Crystal record: Pd5Sn (R32)

Pd5Sn was modelled from Au5Sn (R32) by replacing Au by Pd.

Our DFT code relaxed the cell in r2SCAN, with our DFT code's soft PAW datasets, plane waves to 500 eV, Gaussian smearing of 0.1 eV. A copy was also relaxed with the hybrid HSE06 (our DFT code), PBEsol (our DFT code) and the machine-learned potential MACE-MPA-0.

Computing times, on virtual CPUs of a shared Intel Xeon server
Method | k-points | One run
r2SCAN (our DFT code) | 9×9×9 | 1.9 min on 1 CPU
PBEsol (our DFT code) | 9×9×9 | 94 s on 1 CPU
mBEEF (VASP) | 9×9×9 | not given
r2SCAN (our DFT code, second run) | 9×9×9 | 3.2 min on 1 CPU
HSE06 (our DFT code) | 7×7×7 | 1.9 min on 4 CPUs
MACE-MPA-0 | n/a | 1 s on 1 CPU
One run is the wall time to compute the 6-atom cell from scratch, at fixed geometry with those k-points, plus any analysis of its bands, orbitals and charges, which differs between methods.

HSE06 tends to make a metal's bands too wide and its moments too large, so a GGA is often nearer to measurement. The density of states is a broadened average over interpolated bands, and can be 20% or more from the value at the Fermi level itself.

Property | r2SCAN | HSE06 | PBEsol | MACE-MPA-0
Formation energy (eV/atom) | −0.346 | −0.479 | −0.359 | −0.334
Volume per atom (Å³) | 15.63 | 15.62 | 15.29 | 16.21
Bulk modulus (GPa) | n/a | n/a | 188 | 148
Density of states at E_F (states/eV per atom) | 0.58 | 0.41 | 0.64 | n/a
Shear modulus (GPa) | n/a | n/a | 52 | 37
Debye temperature from elasticity (K) | n/a | n/a | 284 | 242
Highest phonon at Γ (cm⁻¹) | 202 | 202 | 211 | 189

It has no band gap in r2SCAN, and the states at the Fermi level are mainly Pd d. It has none in HSE06 either.

At 0 K, r2SCAN finds no imaginary vibration at the zone centre.

The crystal is trigonal (R32). Its primitive cell in extended XYZ format, in Å:
6
Lattice="2.4194 1.3969 4.6255 -2.4194 1.3969 4.6255 0 -2.7937 4.6255" pbc="T T T"
Sn 0 0 6.938
Pd 0 0 2.303
Pd 0 0 11.574
Pd 0.81 1.397 4.626
Pd -1.615 0.003 4.626
Pd 0.805 -1.4 4.626